Tetragonal Na4TeO5 from first principles

This crystal was derived from Ag4TeO5 (I4) by replacing Ag by Na.

How was it computed?
The geometry is from r2SCAN (our DFT code, 500 eV cutoff) under symmetry constraints. Single-point runs followed with the hybrid HSE06 (VASP) and the hybrid HISS (our DFT code). Values from PBEsol (our DFT code) follow a separate relaxation.

Computing times, on virtual CPUs of a shared AMD EPYC server
Method | k-points | One run
r2SCAN (our DFT code) | 8×8×8 | 2.1 min on 1 CPU
r2SCAN (VASP) | 8×8×8 | not given
PBEsol (our DFT code) | 8×8×8 | 94 s on 1 CPU
r2SCAN (our DFT code, second run) | 8×8×8 | 55 s on 1 CPU
HISS (our DFT code) | 4×4×4 | 70 s on 1 CPU
HSE06 (VASP) | 4×4×4 | not given
One run is the wall time to compute the 10-atom cell from scratch, at fixed geometry with those k-points, plus any analysis of its bands, orbitals and charges, which differs between methods.

Spin-orbit coupling is left out of the properties listed below, though the crystal holds Te. HISS is a doubly range-separated hybrid on PBE, with exact exchange only at middle range.

Where are the atoms?
The crystal is tetragonal, I4 (No. 79), with a = 7.235 Å, c = 4.830 Å. Its sites are O 2a (0, 0, 0.105), 8c (0.422, 0.250, 0.049); Na 8c (0.095, 0.301, 0.032); Te 2a (0, 0, 0.492). Na has 6 O at 2.30 to 2.65 Å; Te has 5 O at 1.87 to 1.91 Å.

What does the calculation predict?
Method | Band gap (eV) | Formation energy (eV/atom) | Volume per atom (Å³) | Harmonic-mean electron mass (m_e)
r2SCAN | 2.36 | −1.656 | 12.64 | 0.507
HSE06 | 3.49 | n/a | n/a | n/a
PBEsol | 1.72 | −1.533 | 12.87 | 0.466
HISS | 4.46 | n/a | n/a | n/a

In r2SCAN the gap is indirect; the valence edge is mainly O p. The hybrid HSE06 in our DFT code has no result, as its relaxation didn't settle in 14 steps. The machine-learned potential MACE-MPA-0 has no result, as it relaxes the parent to another structure.

What has been measured?
A sample of this composition has been made, with a cell that fits P-1 (Untenecker et al., 1987).